Relaxed structures from a DFT study of N on O's site in Al2O3 (R-3c)

They can include metastable forms and reference structures, such as a clean host or a free molecule. Learned potentials proposed many of the starting structures, and made any amorphous part.

A periodic cell (Al76NO113, charge +2, atomic moments summing to 0.8 μB), relaxed in r2SCAN:
190
Lattice="7.1392 9.6176 4.3319 11.8987 -1.3739 -4.3319 -4.7595 10.9915 -4.3319" pbc="T T T"
O 5.456 9.75 -7.594
O 8.056 11.058 -7.612
O 8.218 8.464 -7.05
Al 7.001 9.843 -6.76
Al 9.58 11.097 -6.378
Al 4.69 11.027 -6.253
Al 7.137 6.857 -6.159
N 8.745 9.227 -5.888
O 8.781 4.218 -5.42
O 6.212 5.494 -5.404
O 10.98 5.495 -5.417
O 8.791 6.683 -5.368
O 4.047 6.768 -5.435
O 11.208 8.335 -5.409
O 1.662 8.359 -5.423
O 6.426 8.41 -5.377
O 3.839 9.628 -5.413
O 1.653 10.888 -5.417
O 6.418 10.888 -5.396
O 11.142 10.878 -5.429
O 4.024 12.491 -5.403
O 8.789 12.454 -5.435
O 6.219 13.741 -5.412
O 10.967 13.735 -5.429
O 8.791 15 -5.416
Al 7.135 4.107 -4.564
Al 11.908 4.136 -4.579
Al 0.028 8.236 -4.579
Al 4.721 8.24 -4.559
Al 2.372 12.375 -4.566
Al 7.15 12.385 -4.567
Al 11.896 12.368 -4.577
Al 9.522 16.494 -4.577
Al 9.599 8.112 -4.528
Al 11.882 1.423 -4.124
Al 9.511 5.446 -4.078
Al 4.754 5.493 -4.086
Al 2.378 9.631 -4.091
Al 11.901 9.62 -4.091
Al -2.26 9.655 -4.128
Al 4.764 13.747 -4.083
Al 9.532 13.747 -4.094
Al 11.893 17.874 -4.101
Al 7.019 9.59 -3.969
O 8.05 0.006 -3.25
O 12.626 2.877 -3.257
O 5.681 4.126 -3.252
O 3.105 5.395 -3.261
O 0.729 6.986 -3.255
O 5.486 6.992 -3.255
O 3.29 8.245 -3.253
O 8.059 8.249 -3.278
O 0.734 9.511 -3.257
O 10.219 9.492 -3.302
O 7.886 11.052 -3.313
O 12.619 11.111 -3.257
O -1.585 11.159 -3.287
O 10.441 12.368 -3.26
O 7.877 13.615 -3.255
O -1.651 13.676 -3.292
O 12.635 13.65 -3.252
O 10.272 15.237 -3.261
O 15.009 15.322 -3.255
O 8.067 16.488 -3.253
O 10.257 17.755 -3.252
O 10.245 1.261 -3.239
O 7.867 2.857 -3.246
O 10.443 4.113 -3.243
O 7.863 5.376 -3.239
O 12.627 5.39 -3.248
O 10.248 6.949 -3.226
O -1.452 8.265 -3.24
O 12.815 8.25 -3.245
O 5.424 9.515 -3.213
O 3.101 11.114 -3.244
O 0.923 12.383 -3.25
O 5.691 12.358 -3.247
O 3.115 13.635 -3.244
O 5.487 15.232 -3.242
O 12.922 16.57 -3.232
Al 4.755 2.758 -2.424
Al 9.515 2.756 -2.399
Al 14.267 2.787 -2.421
Al -2.368 6.871 -2.4
Al 2.379 6.872 -2.41
Al 7.131 6.858 -2.401
Al 11.91 6.869 -2.395
Al 0.041 10.996 -2.399
Al 4.733 11.016 -2.379
Al 9.522 10.986 -2.422
Al 14.27 10.996 -2.406
Al 2.373 15.106 -2.418
Al 7.142 15.117 -2.411
Al 11.911 15.126 -2.403
Al 9.508 19.234 -2.412
Al -0.025 16.48 -1.954
Al 4.772 0.014 -1.942
Al 2.381 4.14 -1.948
Al 7.138 4.122 -1.921
Al 11.893 4.13 -1.924
Al 0.02 8.234 -1.932
Al 4.741 8.25 -1.905
Al 9.516 8.243 -1.906
Al 14.277 8.25 -1.924
Al 2.38 12.379 -1.922
Al 7.129 12.377 -1.918
Al 11.892 12.372 -1.927
Al 16.654 12.367 -1.929
Al 4.762 16.496 -1.914
Al 9.521 16.488 -1.935
O 4.029 1.497 -1.103
O 1.45 2.772 -1.114
O 6.216 2.752 -1.087
O -0.732 4.024 -1.089
O 4.03 4.021 -1.102
O 8.789 4.016 -1.075
O 1.653 5.617 -1.092
O 6.41 5.614 -1.081
O 11.169 5.612 -1.072
O 15.955 5.61 -1.074
O 3.838 6.874 -1.083
O 8.591 6.875 -1.08
O 13.36 6.874 -1.081
O 1.659 8.138 -1.085
O 6.41 8.142 -1.09
O 11.165 8.137 -1.085
O 15.941 8.131 -1.087
O 4.023 9.74 -1.066
O 8.783 9.728 -1.096
O 13.548 9.732 -1.085
O 1.456 11.005 -1.08
O 6.22 10.993 -1.088
O 10.969 10.983 -1.104
O 15.73 10.998 -1.087
O 8.782 12.248 -1.106
O 4.029 12.266 -1.079
O 13.54 12.256 -1.087
O 1.647 13.85 -1.082
O 6.406 13.862 -1.089
O 11.168 13.859 -1.091
O 3.825 15.136 -1.066
O 8.597 15.117 -1.097
O 1.614 16.333 -1.103
O 6.409 16.388 -1.08
O 6.232 19.239 -1.094
O 4.007 18.016 -1.012
Al 2.375 1.422 -0.309
Al 4.757 5.5 -0.255
Al 11.898 9.621 -0.25
Al 16.645 9.638 -0.26
Al 9.514 13.741 -0.258
Al 2.318 17.756 -0.344
Al 9.517 5.498 -0.234
Al 2.374 9.625 -0.233
Al 7.137 9.623 -0.239
Al 4.76 13.75 -0.24
Al 4.773 2.763 0.216
Al 2.375 6.884 0.234
Al 7.136 6.875 0.241
Al 11.896 6.87 0.246
Al 9.518 10.998 0.226
Al 14.269 10.997 0.237
Al 2.383 15.101 0.249
Al 7.137 15.119 0.235
Al 4.754 10.995 0.253
O 5.485 4.241 1.068
O 3.301 5.515 1.077
O 8.058 5.514 1.107
O 5.493 6.77 1.092
O 10.237 6.766 1.101
O 3.104 8.36 1.086
O 7.867 8.36 1.093
O 12.622 8.359 1.08
O 5.685 9.618 1.094
O 10.433 9.628 1.081
O 3.105 10.887 1.089
O 7.872 10.88 1.083
O 12.62 10.885 1.073
O 5.486 12.484 1.079
O 10.245 12.484 1.063
O 3.299 13.749 1.086
O 8.059 13.748 1.064
O 5.483 15.012 1.077
Al 4.748 8.249 1.914
Al 9.517 8.261 1.906
Al 7.14 12.378 1.904
Al 7.139 9.632 2.405
O 6.407 11.114 3.248
O 6.267 8.254 3.304
O 8.786 9.508 3.288

A periodic cell (Al76NO113, charge +5), relaxed in r2SCAN:
190
Lattice="7.1392 9.6176 4.3319 11.8987 -1.3739 -4.3319 -4.7595 10.9915 -4.3319" pbc="T T T"
Al 7.129 9.622 -8.236
O 7.903 8.132 -7.59
O 5.437 9.704 -7.61
O 8.059 11.027 -7.584
Al 9.594 11.149 -6.398
Al 7.193 6.829 -6.334
Al 4.636 10.956 -6.336
O 6.399 8.547 -5.453
O 8.779 4.238 -5.42
O 6.233 5.548 -5.415
O 10.951 5.49 -5.403
O 4.042 6.801 -5.414
O 8.762 6.809 -5.408
O 1.626 8.363 -5.412
O 11.106 8.354 -5.406
O 3.812 9.62 -5.414
N 7.096 9.616 -5.413
O 6.399 10.686 -5.375
O 1.624 10.883 -5.419
O 11.111 10.886 -5.418
O 4.036 12.431 -5.412
O 8.769 12.421 -5.418
O 6.229 13.677 -5.41
O 10.963 13.74 -5.428
O 8.789 14.986 -5.41
Al 7.124 4.125 -4.577
Al 11.903 4.129 -4.574
Al -0.013 8.227 -4.577
Al 2.364 12.363 -4.573
Al 11.893 12.375 -4.569
Al 9.495 16.487 -4.574
Al 4.635 8.277 -4.493
Al 7.196 12.403 -4.493
Al 9.592 8.083 -4.429
Al 11.885 1.445 -4.069
Al 9.518 5.413 -4.077
Al 4.755 5.516 -4.096
Al -2.327 9.584 -4.069
Al 2.309 9.639 -4.09
Al 11.879 9.621 -4.091
Al 4.758 13.718 -4.089
Al 9.548 13.769 -4.083
Al 11.82 17.824 -4.077
O 8.011 -0.019 -3.27
O 5.686 4.145 -3.253
O 3.11 5.412 -3.252
O 5.488 7.032 -3.28
O 10.188 9.485 -3.293
O 5.705 12.325 -3.271
O -1.653 13.694 -3.297
O 10.263 15.249 -3.253
O 15.026 15.218 -3.263
O 8.059 16.484 -3.251
O 10.245 1.208 -3.216
O 7.858 2.841 -3.247
O 12.639 2.871 -3.245
O 10.443 4.071 -3.245
O 7.875 5.359 -3.248
O 12.618 5.368 -3.247
O 10.238 6.911 -3.198
O 0.708 6.985 -3.249
O -1.466 8.22 -3.243
O 8.058 8.206 -3.243
O 12.777 8.239 -3.247
O 3.255 8.271 -3.228
O 0.676 9.515 -3.248
O 5.437 9.532 -3.218
O -1.71 11.126 -3.203
O 3.06 11.102 -3.244
O 7.906 11.101 -3.238
O 12.594 11.107 -3.249
O 0.889 12.379 -3.246
O 10.447 12.391 -3.25
O 3.106 13.606 -3.247
O 7.891 13.627 -3.233
O 12.633 13.642 -3.247
O 5.494 15.195 -3.247
O 12.846 16.524 -3.224
O 10.209 17.756 -3.248
Al 7.13 9.612 -2.591
Al 9.503 2.717 -2.396
Al 4.761 2.771 -2.416
Al 14.287 2.823 -2.417
Al -2.359 6.833 -2.411
Al 7.126 6.793 -2.427
Al 11.917 6.835 -2.392
Al 2.34 6.869 -2.408
Al -0.019 11 -2.4
Al 4.676 11.03 -2.418
Al 9.577 11.028 -2.426
Al 14.246 10.993 -2.407
Al 2.382 15.095 -2.406
Al 7.141 15.131 -2.407
Al 11.907 15.127 -2.402
Al 9.45 19.221 -2.407
Al 4.74 0.017 -1.929
Al 2.395 4.149 -1.934
Al 7.141 4.1 -1.924
Al 11.884 4.099 -1.916
Al -0.02 8.241 -1.927
Al 9.537 8.169 -1.868
Al 4.672 8.258 -1.9
Al 14.236 8.254 -1.928
Al 2.346 12.371 -1.922
Al 7.174 12.423 -1.896
Al 11.902 12.386 -1.922
Al 16.636 12.354 -1.926
Al 0.01 16.486 -1.93
Al 4.756 16.454 -1.926
Al 9.512 16.492 -1.923
O 6.437 8.271 -1.21
O 8.649 9.684 -1.201
O 6.314 10.895 -1.201
O 4.017 1.493 -1.092
O 6.211 2.749 -1.085
O 1.432 2.764 -1.11
O -0.747 3.971 -1.074
O 4.036 4.025 -1.088
O 8.792 3.978 -1.082
O 1.644 5.61 -1.086
O 6.399 5.644 -1.092
O 11.166 5.585 -1.078
O 15.955 5.62 -1.079
O 8.571 6.846 -1.055
O 3.83 6.883 -1.082
O 13.344 6.868 -1.084
O 1.624 8.137 -1.086
O 11.153 8.127 -1.074
O 15.913 8.115 -1.111
O 13.525 9.735 -1.08
O 4.008 9.752 -1.054
O 1.414 10.998 -1.081
O 10.937 10.967 -1.095
O 15.725 10.987 -1.086
O 4.05 12.239 -1.086
O 8.805 12.248 -1.061
O 13.536 12.259 -1.084
O 1.638 13.849 -1.081
O 6.406 13.841 -1.078
O 11.18 13.874 -1.083
O 3.828 15.1 -1.075
O 8.594 15.118 -1.089
O 1.646 16.379 -1.086
O 6.397 16.369 -1.084
O 4.037 17.979 -1.105
O 6.172 19.264 -1.072
Al 2.403 1.447 -0.296
Al 16.567 9.611 -0.265
Al 2.412 17.798 -0.267
Al 4.745 5.51 -0.246
Al 9.529 5.452 -0.233
Al 2.328 9.619 -0.236
Al 11.886 9.609 -0.239
Al 4.758 13.74 -0.239
Al 9.53 13.774 -0.24
Al 7.128 9.619 -0.116
Al 4.787 2.78 0.225
Al 2.357 6.879 0.233
Al 11.89 6.852 0.244
Al 14.234 11.004 0.238
Al 2.379 15.085 0.242
Al 7.137 15.12 0.235
Al 7.165 6.81 0.26
Al 4.68 10.991 0.262
Al 9.541 11.05 0.257
O 5.496 4.264 1.075
O 3.318 5.537 1.084
O 8.067 5.469 1.089
O 10.244 6.73 1.078
O 5.515 6.819 1.082
O 3.069 8.363 1.074
O 7.86 8.352 1.083
O 12.574 8.358 1.089
O 5.668 9.619 1.084
O 10.361 9.62 1.085
O 3.064 10.882 1.087
O 7.859 10.883 1.085
O 12.585 10.882 1.074
O 5.509 12.417 1.087
O 10.252 12.503 1.084
O 3.305 13.717 1.081
O 8.07 13.76 1.074
O 5.493 14.968 1.091
Al 4.682 8.246 1.905
Al 9.539 8.185 1.909
Al 7.163 12.425 1.905
Al 7.129 9.617 2.286
O 6.313 8.339 3.371
O 8.649 9.551 3.372
O 6.435 10.965 3.38

A periodic cell (Al76NO113, charge +4, atomic moments summing to 0.8 μB), relaxed in r2SCAN:
190
Lattice="7.1392 9.6176 4.3319 11.8987 -1.3739 -4.3319 -4.7595 10.9915 -4.3319" pbc="T T T"
Al 7.135 9.63 -8.173
O 7.908 8.119 -7.605
O 5.432 9.709 -7.623
O 8.075 11.054 -7.605
Al 9.575 11.139 -6.391
Al 7.158 6.905 -6.295
Al 4.722 10.944 -6.303
N 7.17 9.623 -5.461
O 8.778 4.238 -5.414
O 6.232 5.549 -5.411
O 10.952 5.494 -5.403
O 4.049 6.803 -5.411
O 8.768 6.805 -5.406
O 1.631 8.364 -5.413
O 11.104 8.356 -5.403
O 6.399 8.476 -5.431
O 3.819 9.621 -5.411
O 6.383 10.755 -5.373
O 1.63 10.886 -5.414
O 11.108 10.887 -5.417
O 4.044 12.433 -5.41
O 8.773 12.427 -5.414
O 6.229 13.678 -5.409
O 10.965 13.74 -5.426
O 8.788 14.989 -5.412
Al 7.12 4.132 -4.576
Al 11.901 4.135 -4.572
Al -0.005 8.234 -4.575
Al 2.377 12.361 -4.574
Al 11.891 12.376 -4.567
Al 9.501 16.483 -4.568
Al 4.724 8.296 -4.52
Al 7.161 12.325 -4.526
Al 9.572 8.097 -4.431
Al 11.878 1.451 -4.076
Al 9.517 5.422 -4.077
Al 4.758 5.527 -4.095
Al -2.327 9.588 -4.073
Al 2.335 9.627 -4.091
Al 11.876 9.622 -4.09
Al 4.768 13.714 -4.087
Al 9.527 13.758 -4.084
Al 11.829 17.824 -4.079
O 8.029 -0.011 -3.26
O 3.109 5.411 -3.251
O 5.487 7.018 -3.253
O 10.19 9.49 -3.291
O -1.649 13.691 -3.292
O 10.261 15.242 -3.253
O 15.016 15.225 -3.252
O 8.061 16.484 -3.251
O 10.243 1.227 -3.238
O 7.858 2.845 -3.243
O 12.64 2.874 -3.247
O 5.685 4.147 -3.249
O 10.442 4.077 -3.243
O 7.877 5.361 -3.241
O 12.62 5.372 -3.249
O 10.242 6.918 -3.2
O 0.712 6.988 -3.249
O -1.464 8.225 -3.243
O 8.073 8.192 -3.218
O 12.779 8.241 -3.245
O 3.272 8.265 -3.235
O 0.685 9.517 -3.247
O 5.429 9.53 -3.196
O -1.71 11.123 -3.197
O 3.064 11.102 -3.238
O 7.911 11.109 -3.221
O 12.594 11.106 -3.246
O 5.697 12.339 -3.246
O 0.892 12.379 -3.243
O 10.446 12.389 -3.246
O 3.109 13.608 -3.243
O 7.88 13.62 -3.239
O 12.632 13.638 -3.245
O 5.494 15.2 -3.245
O 12.838 16.512 -3.242
O 10.215 17.757 -3.248
Al 7.13 9.609 -2.635
Al 9.505 2.711 -2.394
Al 4.764 2.774 -2.413
Al 14.286 2.816 -2.413
Al -2.38 6.85 -2.405
Al 7.122 6.793 -2.417
Al 11.917 6.836 -2.391
Al 2.349 6.877 -2.414
Al -0.019 11.001 -2.4
Al 4.683 11.032 -2.41
Al 9.575 11.026 -2.419
Al 14.247 10.996 -2.4
Al 2.383 15.094 -2.4
Al 7.146 15.126 -2.411
Al 11.911 15.13 -2.402
Al 9.478 19.235 -2.401
Al 4.75 0.018 -1.925
Al 7.147 4.102 -1.923
Al 11.883 4.094 -1.912
Al 2.394 4.156 -1.935
Al -0.021 8.243 -1.927
Al 9.537 8.169 -1.864
Al 4.675 8.255 -1.909
Al 14.239 8.253 -1.923
Al 2.348 12.369 -1.922
Al 7.169 12.427 -1.909
Al 11.899 12.389 -1.921
Al 16.636 12.36 -1.923
Al 0.011 16.486 -1.925
Al 4.762 16.456 -1.921
Al 9.523 16.498 -1.918
O 6.441 8.267 -1.207
O 8.66 9.687 -1.194
O 6.314 10.899 -1.199
O 4.019 1.494 -1.089
O 6.214 2.749 -1.082
O 1.437 2.773 -1.118
O -0.742 3.981 -1.082
O 4.037 4.027 -1.087
O 8.794 3.981 -1.077
O 1.644 5.617 -1.085
O 6.405 5.638 -1.078
O 11.169 5.587 -1.077
O 15.952 5.621 -1.085
O 3.829 6.883 -1.073
O 13.345 6.867 -1.08
O 1.625 8.14 -1.086
O 11.156 8.129 -1.069
O 15.913 8.119 -1.111
O 13.527 9.735 -1.076
O 1.413 10.998 -1.078
O 10.941 10.971 -1.088
O 15.723 10.99 -1.088
O 4.045 12.239 -1.074
O 8.803 12.252 -1.057
O 13.535 12.26 -1.08
O 1.64 13.848 -1.077
O 6.408 13.847 -1.069
O 11.179 13.874 -1.081
O 3.831 15.102 -1.071
O 8.596 15.122 -1.09
O 1.65 16.376 -1.087
O 6.403 16.374 -1.081
O 4.039 17.978 -1.105
O 6.177 19.266 -1.073
O 8.578 6.845 -1.044
O 4.008 9.75 -1.047
Al 2.399 1.454 -0.295
Al 16.572 9.616 -0.251
Al 4.749 5.511 -0.241
Al 9.532 5.452 -0.229
Al 2.331 9.62 -0.235
Al 11.889 9.612 -0.234
Al 4.759 13.741 -0.234
Al 9.53 13.775 -0.243
Al 2.41 17.799 -0.249
Al 7.129 9.621 -0.122
Al 4.788 2.778 0.23
Al 2.36 6.878 0.232
Al 11.899 6.856 0.248
Al 14.246 11.001 0.248
Al 7.134 15.125 0.236
Al 7.171 6.813 0.269
Al 4.681 10.988 0.268
Al 9.537 11.052 0.259
Al 2.38 15.095 0.252
O 5.497 4.261 1.08
O 3.318 5.534 1.085
O 8.072 5.469 1.099
O 10.25 6.734 1.078
O 5.517 6.818 1.084
O 3.071 8.364 1.074
O 7.862 8.356 1.088
O 12.586 8.362 1.092
O 5.671 9.621 1.089
O 10.366 9.621 1.086
O 3.063 10.882 1.095
O 7.861 10.884 1.09
O 12.591 10.885 1.08
O 5.509 12.421 1.088
O 10.254 12.505 1.089
O 3.304 13.721 1.087
O 8.07 13.764 1.07
O 5.487 14.977 1.094
Al 4.686 8.248 1.91
Al 9.541 8.187 1.911
Al 7.164 12.426 1.904
Al 7.129 9.618 2.304
O 6.309 8.334 3.371
O 8.657 9.554 3.377
O 6.438 10.976 3.382

A periodic cell (Al32NO47, charge +5), relaxed in HSE06:
80
Lattice="-4.7595 -8.2436 0 -9.5189 0 0 -4.7595 -2.7479 -8.6638" pbc="T T T"
Al -14.259 -8.243 -8.425
Al -9.473 -8.201 -8.389
Al -11.865 -4.193 -8.39
Al -7.206 -4.117 -8.404
Al -4.752 -2.751 -8.288
O -13.377 -9.643 -7.598
O -8.575 -9.617 -7.607
O -11.134 -8.388 -7.59
O -15.922 -8.303 -7.627
O -13.519 -6.761 -7.593
O -6.204 -5.449 -7.597
O -13.526 -4.239 -7.615
O -11.21 -2.651 -7.573
O -6.43 -2.641 -7.638
O -8.774 -6.75 -7.535
O -10.962 -5.524 -7.532
O -8.805 -4.241 -7.535
Al -11.869 -6.922 -6.733
Al -7.11 -6.803 -6.737
Al -9.564 -2.766 -6.73
Al -11.987 -9.675 -6.35
Al -16.599 -9.474 -6.416
Al -14.198 -5.52 -6.346
Al -9.522 -5.516 -6.127
O -15.065 -9.742 -5.455
O -15.185 -6.821 -5.455
O -5.476 -3.805 -5.459
O -12.6 -8.173 -5.45
O -7.869 -8.179 -5.422
O -10.425 -6.939 -5.377
O -12.628 -5.584 -5.409
O -7.839 -5.588 -5.382
O -10.307 -4.019 -5.376
O -8.088 -2.758 -5.415
N -4.805 -2.756 -5.414
O -5.477 -1.707 -5.372
Al -14.282 -8.244 -4.701
Al -9.438 -8.239 -4.485
Al -7.229 -4.084 -4.48
Al -11.838 -4.287 -4.415
Al -11.868 -6.957 -4.094
Al -7.111 -6.837 -4.098
Al -9.564 -2.75 -4.101
O -6.205 -8.235 -3.3
O -13.531 -7.005 -3.297
O -11.209 -2.863 -3.257
O -8.805 -1.274 -3.297
O -10.963 -8.311 -3.234
O -8.759 -6.996 -3.238
O -11.163 -5.456 -3.203
O -6.375 -5.368 -3.243
O -8.618 -4.117 -3.232
O -3.815 -4.142 -3.225
O -6.427 -2.873 -3.193
O -4.008 -1.276 -3.216
Al -4.751 -2.764 -2.54
Al -4.713 -5.558 -2.443
Al -9.499 -5.518 -2.406
Al -7.206 -1.4 -2.427
Al -2.346 -1.323 -2.442
Al -14.274 -8.254 -2.158
Al -9.492 -8.214 -1.898
Al -11.86 -4.17 -1.868
Al -7.18 -4.136 -1.896
O -5.429 -4.145 -1.158
O -3.212 -2.662 -1.153
O -7.849 -8.388 -1.091
O -10.235 -6.775 -1.081
O -12.841 -5.507 -1.083
O -8.051 -5.506 -1.084
O -10.233 -4.24 -1.086
O -7.851 -2.626 -1.076
O -5.608 -1.474 -1.146
O -12.73 -8.354 -1.016
O -5.429 -6.875 -1.008
O -10.367 -1.293 -1.022
Al -7.18 -6.875 -0.272
Al -11.861 -6.844 -0.299
Al -9.493 -2.797 -0.269
Al -4.755 -2.757 -0.015

A periodic cell (Al32NO47, charge +4, net moment 1 μB), relaxed in HSE06:
80
Lattice="-4.7595 -8.2436 0 -9.5189 0 0 -4.7595 -2.7479 -8.6638" pbc="T T T"
Al -14.25 -8.24 -8.42
Al -9.491 -8.181 -8.428
Al -11.855 -4.186 -8.421
Al -7.197 -4.122 -8.437
Al -4.731 -2.732 -7.938
O -13.366 -9.633 -7.588
O -8.54 -9.547 -7.616
O -11.142 -8.368 -7.609
O -15.909 -8.297 -7.625
O -13.535 -6.757 -7.584
O -6.215 -5.458 -7.613
O -13.507 -4.279 -7.621
O -11.213 -2.647 -7.557
O -6.457 -2.639 -7.644
O -8.775 -6.746 -7.548
O -10.964 -5.516 -7.542
O -8.799 -4.235 -7.55
Al -11.887 -6.91 -6.735
Al -7.111 -6.802 -6.738
Al -9.543 -2.76 -6.728
Al -16.571 -9.462 -6.401
Al -11.949 -9.661 -6.31
Al -14.235 -5.489 -6.303
Al -9.521 -5.522 -6.136
N -4.788 -2.749 -5.605
O -10.296 -9.89 -5.377
O -15.053 -9.74 -5.439
O -12.609 -8.164 -5.434
O -7.868 -8.183 -5.42
O -10.431 -6.941 -5.388
O -15.192 -6.829 -5.439
O -12.628 -5.589 -5.408
O -7.84 -5.593 -5.391
O -10.303 -4.023 -5.386
O -5.492 -3.889 -5.443
O -8.088 -2.759 -5.413
Al -14.282 -8.241 -4.649
Al -9.478 -8.318 -4.531
Al -7.155 -4.077 -4.513
Al -11.843 -4.283 -4.43
Al -11.866 -6.957 -4.094
Al -7.132 -6.847 -4.096
Al -9.543 -2.761 -4.1
O -6.2 -8.227 -3.28
O -13.525 -7.02 -3.273
O -8.778 -7.009 -3.253
O -11.21 -2.872 -3.275
O -8.817 -1.275 -3.271
O -10.97 -8.307 -3.225
O -11.159 -5.453 -3.213
O -6.383 -5.381 -3.234
O -3.811 -4.16 -3.231
O -8.604 -4.127 -3.246
O -6.436 -2.872 -3.183
O -3.999 -1.28 -3.221
Al -4.75 -2.772 -2.599
Al -4.724 -5.573 -2.443
Al -9.494 -5.522 -2.417
Al -7.21 -1.392 -2.424
Al -2.333 -1.328 -2.442
Al -14.279 -8.259 -2.058
Al -9.493 -8.211 -1.921
Al -11.859 -4.169 -1.882
Al -7.184 -4.138 -1.912
O -5.429 -4.139 -1.165
O -3.219 -2.665 -1.167
O -7.856 -8.379 -1.097
O -10.231 -6.775 -1.079
O -12.831 -5.501 -1.094
O -8.056 -5.505 -1.087
O -10.232 -4.245 -1.097
O -7.857 -2.635 -1.079
O -5.607 -1.467 -1.147
O -12.692 -8.364 -1.012
O -5.438 -6.829 -1.016
O -10.411 -1.34 -1.047
Al -7.173 -6.869 -0.27
Al -11.861 -6.841 -0.305
Al -9.504 -2.798 -0.267
Al -4.755 -2.748 -0.032

A periodic cell (Al32NO47, charge +3), relaxed in HSE06:
80
Lattice="-4.7595 -8.2436 0 -9.5189 0 0 -4.7595 -2.7479 -8.6638" pbc="T T T"
Al -14.248 -8.24 -8.431
Al -9.521 -8.192 -8.437
Al -11.849 -4.157 -8.433
Al -7.175 -4.144 -8.447
O -13.374 -9.636 -7.586
O -8.544 -9.551 -7.595
O -11.162 -8.382 -7.588
O -15.905 -8.28 -7.629
O -13.531 -6.76 -7.583
O -8.778 -6.746 -7.577
O -10.961 -5.516 -7.572
O -6.192 -5.468 -7.597
O -13.5 -4.271 -7.601
O -8.799 -4.242 -7.576
O -6.447 -2.643 -7.629
O -11.226 -2.627 -7.518
Al -4.733 -2.734 -7.322
Al -7.129 -6.796 -6.75
Al -11.879 -6.895 -6.746
Al -9.534 -2.776 -6.737
Al -16.524 -9.425 -6.398
Al -11.979 -9.638 -6.309
Al -14.243 -5.531 -6.299
Al -9.521 -5.52 -6.247
O -10.329 -9.789 -5.383
O -15.034 -9.731 -5.424
O -7.868 -8.177 -5.42
O -12.622 -8.148 -5.421
O -15.199 -6.851 -5.425
O -10.44 -6.91 -5.405
O -12.626 -5.587 -5.411
O -7.862 -5.614 -5.41
O -10.275 -4.032 -5.408
O -5.57 -3.973 -5.447
O -8.091 -2.759 -5.415
N -4.757 -2.756 -5.416
Al -14.28 -8.241 -4.584
Al -9.484 -8.228 -4.531
Al -7.22 -4.122 -4.522
Al -11.764 -4.334 -4.434
Al -11.889 -6.963 -4.081
Al -7.12 -6.864 -4.086
Al -9.534 -2.74 -4.095
Al -4.734 -2.781 -3.51
O -6.202 -8.242 -3.26
O -13.537 -7.011 -3.254
O -11.225 -2.887 -3.313
O -8.8 -1.272 -3.255
O -10.952 -8.291 -3.234
O -8.771 -6.998 -3.248
O -11.146 -5.477 -3.201
O -6.403 -5.376 -3.243
O -3.784 -4.208 -3.237
O -8.616 -4.123 -3.245
O -6.447 -2.87 -3.201
O -3.983 -1.243 -3.229
Al -4.761 -5.567 -2.394
Al -9.488 -5.52 -2.401
Al -7.175 -1.372 -2.384
Al -2.33 -1.359 -2.399
Al -14.275 -8.261 -1.964
Al -9.506 -8.237 -1.89
Al -11.882 -4.15 -1.854
Al -7.147 -4.136 -1.89
O -12.638 -8.366 -1.062
O -7.856 -8.373 -1.089
O -10.231 -6.772 -1.066
O -5.467 -6.786 -1.066
O -12.825 -5.507 -1.083
O -8.057 -5.506 -1.084
O -10.23 -4.242 -1.101
O -5.467 -4.229 -1.102
O -7.857 -2.642 -1.079
O -3.12 -2.649 -1.106
O -10.427 -1.384 -1.091
O -5.668 -1.385 -1.077
Al -11.882 -6.864 -0.313
Al -7.147 -6.876 -0.278
Al -9.506 -2.776 -0.277
Al -4.755 -2.752 -0.203

A periodic cell (Al32NO47, charge +2, net moment 1 μB), relaxed in HSE06:
80
Lattice="-4.7595 -8.2436 0 -9.5189 0 0 -4.7595 -2.7479 -8.6638" pbc="T T T"
Al -14.264 -8.248 -8.424
Al -9.534 -8.2 -8.448
Al -11.776 -4.088 -8.449
Al -7.139 -4.107 -8.445
O -13.359 -9.604 -7.578
O -8.597 -9.552 -7.609
O -15.919 -8.295 -7.616
O -11.174 -8.349 -7.575
O -13.552 -6.667 -7.585
O -8.764 -6.734 -7.598
O -10.96 -5.479 -7.571
O -6.115 -5.407 -7.565
O -8.77 -4.231 -7.593
O -11.108 -2.576 -7.621
O -6.445 -2.612 -7.602
O -13.197 -3.897 -7.034
Al -4.903 -2.521 -6.764
Al -11.891 -6.861 -6.737
Al -7.122 -6.82 -6.744
Al -9.492 -2.76 -6.733
Al -16.595 -9.512 -6.379
Al -11.963 -9.589 -6.252
Al -9.505 -5.516 -6.265
Al -14.285 -5.513 -6.151
N -12.674 -3.166 -5.907
O -15.036 -9.746 -5.426
O -10.241 -9.736 -5.394
O -12.652 -8.153 -5.405
O -7.86 -8.16 -5.433
O -15.212 -6.884 -5.403
O -10.436 -6.891 -5.421
O -12.628 -5.699 -5.373
O -7.851 -5.621 -5.427
O -10.204 -4.045 -5.409
O -5.482 -3.963 -5.371
O -8.065 -2.745 -5.408
Al -14.297 -8.269 -4.555
Al -9.502 -8.241 -4.579
Al -7.183 -4.14 -4.558
Al -11.818 -4.271 -4.544
Al -11.912 -6.936 -4.084
Al -7.136 -6.885 -4.084
Al -9.53 -2.759 -4.093
Al -4.897 -2.784 -3.969
O -8.787 -7.011 -3.257
O -3.846 -4.122 -3.289
O -11.201 -2.886 -3.297
O -4.023 -1.323 -3.31
O -10.975 -8.275 -3.24
O -6.226 -8.263 -3.245
O -13.562 -7.01 -3.233
O -11.18 -5.432 -3.245
O -6.427 -5.381 -3.249
O -8.617 -4.131 -3.232
O -6.49 -2.859 -3.192
O -8.816 -1.277 -3.234
Al -9.524 -5.527 -2.421
Al -4.778 -5.515 -2.419
Al -7.182 -1.355 -2.392
Al -2.391 -1.393 -2.434
Al -11.931 -4.132 -1.95
Al -14.298 -8.242 -1.918
Al -9.518 -8.247 -1.93
Al -7.16 -4.116 -1.895
O -7.864 -8.368 -1.105
O -10.244 -6.766 -1.097
O -5.503 -6.752 -1.085
O -12.843 -5.486 -1.116
O -8.08 -5.483 -1.069
O -10.284 -4.278 -1.118
O -5.493 -4.219 -1.087
O -3.084 -2.64 -1.095
O -5.667 -1.384 -1.094
O -12.639 -8.367 -1.041
O -7.901 -2.597 -0.996
O -10.408 -1.379 -1.042
Al -7.151 -6.861 -0.26
Al -11.907 -6.837 -0.31
Al -9.589 -2.858 -0.34
Al -4.728 -2.748 -0.242
